Relaxed structures: Fe3Co2Pd

Films of Fe3Co2Pd were cut with (110) or (101) faces. Each has the bulk's composition, and bare surfaces. Indices refer to the conventional cell of the ordered crystal (P4/mmm). The in-plane lattice was held at the bulk's, and all atoms relaxed.

Fe3Co2Pd (P4/mmm), spin-polarized, relaxed in r2SCAN:
{"group": "P4/mmm", "cell": {"a": 2.798, "c": 9.369}, "sites": [["Co", "2h", 0.5, 0.5, 0.1542], ["Fe", "1a", 0, 0, 0], ["Fe", "2g", 0, 0, 0.3086], ["Pd", "1d", 0.5, 0.5, 0.5]]}

Fe3Co2Pd (P4/mmm), spin-polarized, relaxed in r2SCAN+rVV10:
{"group": "P4/mmm", "cell": {"a": 2.788, "c": 9.336}, "sites": [["Co", "2h", 0.5, 0.5, 0.1543], ["Fe", "1a", 0, 0, 0], ["Fe", "2g", 0, 0, 0.3088], ["Pd", "1d", 0.5, 0.5, 0.5]]}

The (110) surface of Fe3Co2Pd (P4/mmm), 7.7 Å film, spin-polarized, relaxed in r2SCAN:
24
Lattice="9.3689 0 0 0 3.9572 0 0 0 18.7565" pbc="T T F"
Fe 0 1.979 6.388
Fe 2.851 1.979 6.441
Fe 6.517 1.979 6.441
Co 1.461 0 6.49
Pd 4.684 0 6.452
Co 7.908 0 6.49
Fe 0 0 8.36
Fe 2.891 0 8.378
Fe 6.478 0 8.378
Co 1.433 1.979 8.391
Pd 4.684 1.979 8.39
Co 7.936 1.979 8.391
Co 1.433 0 10.365
Pd 4.684 0 10.366
Co 7.936 0 10.365
Fe 0 1.979 10.396
Fe 2.891 1.979 10.378
Fe 6.478 1.979 10.378
Fe 2.851 0 12.315
Fe 6.517 0 12.315
Co 1.461 1.979 12.267
Pd 4.684 1.979 12.304
Co 7.908 1.979 12.267
Fe 0 0 12.368

The (110) surface of Fe3Co2Pd (P4/mmm), 7.7 Å film, spin-polarized, relaxed in r2SCAN+rVV10:
24
Lattice="9.3357 0 0 0 3.9429 0 0 0 18.7565" pbc="T T F"
Fe 0 1.971 6.39
Fe 2.847 1.971 6.442
Fe 6.489 1.971 6.442
Co 1.457 0 6.494
Pd 4.668 0 6.458
Co 7.878 0 6.494
Fe 0 0 8.363
Fe 2.883 0 8.382
Fe 6.453 0 8.382
Co 1.429 1.971 8.393
Pd 4.668 1.971 8.394
Co 7.906 1.971 8.393
Co 1.429 0 10.363
Pd 4.668 0 10.362
Co 7.906 0 10.363
Fe 0 1.971 10.393
Fe 2.883 1.971 10.375
Fe 6.453 1.971 10.375
Fe 2.847 0 12.314
Fe 6.489 0 12.314
Co 1.457 1.971 12.262
Pd 4.668 1.971 12.299
Co 7.878 1.971 12.262
Fe 0 0 12.367

The (101) surface of Fe3Co2Pd (P4/mmm), 10.4 Å film, spin-polarized, relaxed in r2SCAN:
24
Lattice="9.7769 0 0 0 2.7982 0 0 0 22.6586" pbc="T T F"
Co 1.363 1.399 6.557
Fe 6.356 0 6.689
Fe 9.289 0 7.225
Pd 4.179 1.399 7.181
Fe 2.186 0 8.209
Co 7.522 1.399 8.23
Fe 5.613 0 8.965
Co 0.351 1.399 9.075
Fe 8.369 0 10.027
Pd 3.603 1.399 10.018
Fe 1.386 0 10.77
Co 6.519 1.399 10.865
Co 9.389 1.399 11.794
Fe 4.746 0 11.888
Fe 7.54 0 12.632
Pd 2.529 1.399 12.641
Co 5.78 1.399 13.584
Fe 0.519 0 13.694
Fe 3.946 0 14.45
Co 8.387 1.399 14.429
Fe 6.62 0 15.434
Pd 1.953 1.399 15.477
Fe 9.552 0 15.969
Co 4.769 1.399 16.102

The (101) surface of Fe3Co2Pd (P4/mmm), 10.4 Å film, spin-polarized, relaxed in PBEsol:
24
Lattice="9.9232 0 0 0 2.7169 0 0 0 22.6586" pbc="T T F"
Co 1.234 1.358 6.671
Fe 6.297 0 6.854
Fe 9.296 0 7.282
Pd 4.15 1.358 7.367
Fe 2.096 0 8.293
Co 7.547 1.358 8.301
Fe 5.609 0 9.148
Co 0.251 1.358 9.1
Fe 8.457 0 10.029
Pd 3.483 1.358 10.042
Fe 1.325 0 10.866
Co 6.698 1.358 10.914
Co 9.449 1.358 11.745
Fe 4.899 0 11.793
Fe 7.69 0 12.63
Pd 2.74 1.358 12.617
Fe 0.615 0 13.51
Co 5.973 1.358 13.559
Fe 4.128 0 14.365
Co 8.6 1.358 14.358
Pd 2.074 1.358 15.292
Fe 6.851 0 15.376
Fe 9.85 0 15.805
Co 4.99 1.358 15.987

The (101) surface of Fe3Co2Pd (P4/mmm), 10.4 Å film, spin-polarized, relaxed in r2SCAN+rVV10:
24
Lattice="9.7421 0 0 0 2.788 0 0 0 22.6586" pbc="T T F"
Co 1.367 1.394 6.567
Fe 6.333 0 6.697
Fe 9.256 0 7.231
Pd 4.162 1.394 7.197
Fe 2.178 0 8.224
Co 7.493 1.394 8.239
Fe 5.59 0 8.975
Co 0.346 1.394 9.079
Fe 8.336 0 10.031
Pd 3.591 1.394 10.025
Fe 1.384 0 10.769
Co 6.494 1.394 10.868
Co 9.358 1.394 11.791
Fe 4.726 0 11.89
Fe 7.516 0 12.628
Pd 2.519 1.394 12.633
Co 5.764 1.394 13.579
Fe 0.52 0 13.684
Fe 3.932 0 14.434
Co 8.359 1.394 14.42
Fe 6.596 0 15.428
Pd 1.948 1.394 15.462
Fe 9.519 0 15.962
Co 4.743 1.394 16.092
